Computed properties of TiFePtNi (P4mm)

TiFePtNi was built from MnFePtNi (P4mm; itself made from NiMn by substitution) by replacing Mn by Ti.

Method
The geometry is from r2SCAN (VASP, 500 eV cutoff) under symmetry constraints. Values from PBEsol (VASP) and the machine-learned potential MACE-MPA-0 follow a separate relaxation.

Computing times, on virtual CPUs of a shared Intel Xeon server
Method | k-points | One run
r2SCAN (VASP) | 13×13×7 | 3.8 min on 4 CPUs
PBEsol (VASP) | 13×13×7 | 2.6 min on 1 CPU
rSCAN (VASP) | 13×13×7 | 5.6 min on 2 CPUs
MACE-MPA-0 | n/a | under 1 s on 1 CPU
One run is the wall time to compute the 4-atom cell from scratch, at fixed geometry with those k-points, plus any analysis of its bands, orbitals and charges, which differs between methods.

A machine-learned potential finds that this structure, once disturbed, distorts and gains at least 40 meV per atom. r2SCAN tends to overstate a metal's moments. The Fermi velocity is from interpolated bands, which at times puts it 10 to 20% too low. The density of states is a broadened average over interpolated bands, and can be 20% or more from the value at the Fermi level itself. Bulk TiFePtNi was computed with parallel spins. At its relaxed geometry under PBEsol, the lower of two antiparallel starts ends within 15 meV per magnetic atom, so the true order is left open.

Properties
Property | Method and value
Formation energy (eV/atom) | r2SCAN gives −0.442, PBEsol gives −0.399, MACE-MPA-0 gives −0.403
Spin moment per atom (μB) | r2SCAN gives 0.72, PBEsol gives 0.65
Volume per atom (Å³) | r2SCAN gives 13.59, PBEsol gives 13.14, MACE-MPA-0 gives 13.69
Density of states at E_F (states/eV per atom) | r2SCAN gives 0.75, PBEsol gives 0.81
Mean Fermi velocity (10⁵ m/s) | r2SCAN gives 3.3, PBEsol gives 2.9

It has no band gap in r2SCAN.

Stability
At 0 K, MACE-MPA-0 finds it unstable against strain.

Structure
Tetragonal, P4mm (No. 99), with a = 3.207 Å, c = 5.287 Å
Ti 1a (0, 0, 0.015)
Fe 1a (0, 0, 0.476)
Ni 1b (1/2, 1/2, 0.261)
Pt 1b (1/2, 1/2, 0.748)